Relaxed structures: Sc2H2ClBr3

One point defect at a time was put into Sc2H2ClBr3: H vacancy (site 2 of 2); Sc vacancy (site 1 of 2). The perfect cell has 32 atoms. Its lattice was held, and the atoms relaxed.

Sc2H2ClBr3 (P3m1), relaxed in rVV10 (our DFT code):
{"group": "P3m1", "cell": {"a": 3.592, "c": 13.577}, "sites": [["Br", "1a", 0, 0, 0.1346], ["Br", "1a", 0, 0, 0.8587], ["Br", "1b", "1/3", "2/3", 0.37], ["Cl", "1b", "1/3", "2/3", 0.6323], ["H", "1a", 0, 0, 0.5064], ["H", "1b", "1/3", "2/3", 0.9966], ["Sc", "1c", "2/3", "1/3", 0.5088], ["Sc", "1c", "2/3", "1/3", 0.9964]]}

A neutral H vacancy (site 2 of 2) in Sc2H2ClBr3 (P3m1), 32-atom cell, spin-polarized, relaxed in HSE06+D3 (VASP):
{"group": "P3m1", "cell": {"a": 7.112, "c": 13.949}, "sites": [["Br", "1a", 0, 0, 0.6247], ["Br", "1b", "1/3", "2/3", 0.1373], ["Br", "1b", "1/3", "2/3", 0.8681], ["Br", "3d", 0.3274, 0.1637, 0.8738], ["Br", "3d", 0.3274, 0.1637, 0.1317], ["Br", "3d", 0.5001, 0.0001, 0.6248], ["Cl", "1a", 0, 0, 0.3736], ["Cl", "3d", 0.5001, 0.0001, 0.3735], ["H", "1b", "1/3", "2/3", 0.4944], ["H", "3d", 0.3333, 0.1666, 0.4945], ["H", "3d", 0.5002, 0.0003, 0.0026], ["Sc", "1c", "2/3", "1/3", 0.0029], ["Sc", "1c", "2/3", "1/3", 0.4923], ["Sc", "3d", 0.1667, 0.3333, 0.4923], ["Sc", "3d", 0.1718, 0.3435, 0.0028]]}

A neutral H vacancy (site 2 of 2) in Sc2H2ClBr3 (P3m1), 32-atom cell, spin-polarized, relaxed in rVV10 (our DFT code):
{"group": "P3m1", "cell": {"a": 7.183, "c": 13.577}, "sites": [["Br", "1a", 0, 0, 0.63], ["Br", "1b", "1/3", "2/3", 0.1451], ["Br", "1b", "1/3", "2/3", 0.8617], ["Br", "3d", 0.3268, 0.1634, 0.8688], ["Br", "3d", 0.3268, 0.1634, 0.1379], ["Br", "3d", 0.5001, 0.0003, 0.6301], ["Cl", "1a", 0, 0, 0.3676], ["Cl", "3d", 0.5002, 0.0004, 0.3675], ["H", "1b", "1/3", "2/3", 0.4935], ["H", "3d", 0.0002, 0.5001, 0.0034], ["H", "3d", 0.3332, 0.1666, 0.4936], ["Sc", "1c", "2/3", "1/3", 0.0036], ["Sc", "1c", "2/3", "1/3", 0.4912], ["Sc", "3d", 0.1666, 0.3333, 0.4912], ["Sc", "3d", 0.1733, 0.3465, 0.0036]]}

A neutral H vacancy (site 2 of 2) in Sc2H2ClBr3 (P3m1), 32-atom cell, spin-polarized, relaxed in r2SCAN+D3(BJ) (our DFT code):
{"group": "P3m1", "cell": {"a": 7.11, "c": 13.599}, "sites": [["Br", "1a", 0, 0, 0.6279], ["Br", "1b", "1/3", "2/3", 0.1417], ["Br", "1b", "1/3", "2/3", 0.8647], ["Br", "3d", 0.3276, 0.1638, 0.8706], ["Br", "3d", 0.3276, 0.1638, 0.1358], ["Br", "3d", 0.5001, 0.0002, 0.6279], ["Cl", "1a", 0, 0, 0.3697], ["Cl", "3d", 0.5001, 0.0002, 0.3696], ["H", "1b", "1/3", "2/3", 0.4938], ["H", "3d", 0.3333, 0.1666, 0.4938], ["H", "3d", 0.5, 0.0001, 0.0032], ["Sc", "1c", "2/3", "1/3", 0.0034], ["Sc", "1c", "2/3", "1/3", 0.4917], ["Sc", "3d", 0.1666, 0.3333, 0.4917], ["Sc", "3d", 0.1722, 0.3444, 0.0034]]}

A neutral Sc vacancy (site 1 of 2) in Sc2H2ClBr3 (P3m1), 32-atom cell, spin-polarized, relaxed in HSE06+D3 (VASP) (doubtful: the result may have an error that comes from the set-up or the analysis):
31
Lattice="7.1117 0 0 -3.5558 6.1589 0 0 0 13.9489" pbc="T T T"
H -0.039 4.182 -0.001
Br 3.605 2.098 1.644
Br -0.12 2.068 1.714
Br -1.915 5.165 1.742
H 2.675 5.99 1.854
Br 1.567 5.089 2.133
Cl 1.753 1.051 5.185
Cl 5.308 1.056 5.193
Cl -0.036 4.124 5.199
Cl 3.534 4.126 5.192
Sc 3.529 0.023 6.851
Sc 7.087 0.024 6.851
H -0.026 2.074 6.88
H 3.53 2.077 6.879
Sc 1.751 3.103 6.851
Sc 5.308 3.104 6.859
H -1.806 5.158 6.88
H 1.754 5.157 6.872
Br 5.308 1.046 8.697
Br 1.752 1.052 8.692
Br -0.021 4.133 8.692
Br 3.526 4.131 8.698
Br -0.031 2.197 12.025
Br -1.742 5.189 11.977
Br 3.626 2.093 12.101
Br 1.95 5.328 12.51
H 3.292 4.368 13.669
H 1.761 1.096 13.829
Sc -1.736 3.272 13.814
Sc 3.277 0.008 13.88
Sc 1.632 2.964 13.859

A neutral Sc vacancy (site 1 of 2) in Sc2H2ClBr3 (P3m1), 32-atom cell, spin-polarized, relaxed in rVV10 (our DFT code) (doubtful: the result may have an error that comes from the set-up or the analysis):
31
Lattice="7.183 0 0 -3.5915 6.2207 0 0 0 13.5771" pbc="T T T"
H -0.044 4.211 0.006
Br 3.646 2.101 1.694
Br -0.102 2.084 1.77
Br -1.936 5.217 1.781
H 2.688 6.144 1.836
Br 1.605 5.16 2.122
Cl 1.763 1.069 4.959
Cl 5.352 1.079 4.974
Cl -0.052 4.17 4.981
Cl 3.565 4.171 4.972
Sc 1.76 3.141 6.649
Sc 3.555 0.03 6.651
Sc 7.15 0.031 6.65
H -0.035 2.101 6.685
H 3.557 2.104 6.685
Sc 5.352 3.142 6.665
H -1.834 5.218 6.685
H 1.763 5.216 6.672
Br 1.762 1.071 8.528
Br 5.355 1.06 8.537
Br -0.025 4.183 8.528
Br 3.55 4.181 8.537
Br -1.774 5.238 11.597
Br 3.672 2.099 11.699
Br -0.029 2.185 11.654
Br 1.944 5.374 12.091
H 3.421 4.277 13.361
H 1.808 1.12 13.464
Sc 1.657 3.012 13.486
Sc -1.765 3.294 13.463
Sc -0.267 6.214 13.515

A neutral Sc vacancy (site 1 of 2) in Sc2H2ClBr3 (P3m1), 32-atom cell, spin-polarized, relaxed in r2SCAN+D3(BJ) (our DFT code) (doubtful: the result may have an error that comes from the set-up or the analysis):
31
Lattice="7.1095 0 0 -3.5548 6.157 0 0 0 13.5988" pbc="T T T"
H -0.039 4.153 0.014
Br -0.114 2.044 1.748
Br 3.591 2.097 1.669
Br -1.908 5.149 1.759
H 2.627 6.151 1.811
Br 1.592 5.132 2.084
Cl 1.751 1.054 4.998
Cl 5.304 1.062 5.01
Cl -0.04 4.125 5.016
Cl 3.533 4.128 5.008
Sc 3.526 0.027 6.669
Sc 7.084 0.028 6.669
H -0.027 2.077 6.699
H 3.528 2.08 6.698
Sc 1.749 3.106 6.669
Sc 5.305 3.107 6.68
H -1.807 5.16 6.699
H 1.752 5.16 6.69
Br 5.306 1.048 8.522
Br 1.751 1.056 8.516
Br -0.02 4.136 8.515
Br 3.524 4.134 8.523
Br -0.04 2.151 11.706
Br -1.743 5.176 11.65
Br 3.624 2.075 11.761
Br 1.923 5.281 12.117
H 3.33 4.338 13.316
H 1.785 1.086 13.498
Sc 1.634 2.953 13.514
Sc -1.744 3.259 13.484
Sc -0.26 6.144 13.553
